Relaxed structures: Ge3N4

One point defect at a time was put into Ge3N4: N vacancy (site 1 of 2); H interstitial. The perfect cell has 28 atoms. Its lattice was held, and the atoms relaxed.

A neutral H interstitial in Ge3N4 (P63/m), 28-atom cell, relaxed in PBEsol (GPAW):
{"group": "P3", "cell": {"a": 8.094, "c": 6.196}, "sites": [["Ge", "3d", 0.0607, 0.5659, 0.1546], ["Ge", "3d", 0.0701, 0.5696, 0.6554], ["Ge", "3d", 0.2588, 0.0953, 0.9041], ["Ge", "3d", 0.2593, 0.0946, 0.406], ["H", "1b", "1/3", "2/3", 0.3626], ["N", "1a", 0, 0, 0.4039], ["N", "1a", 0, 0, 0.9038], ["N", "1b", "1/3", "2/3", 0.1885], ["N", "1b", "1/3", "2/3", 0.642], ["N", "3d", 0.0022, 0.6455, 0.4061], ["N", "3d", 0.0092, 0.6512, 0.9042], ["N", "3d", 0.3427, 0.0348, 0.6557], ["N", "3d", 0.3434, 0.0374, 0.1543]]}
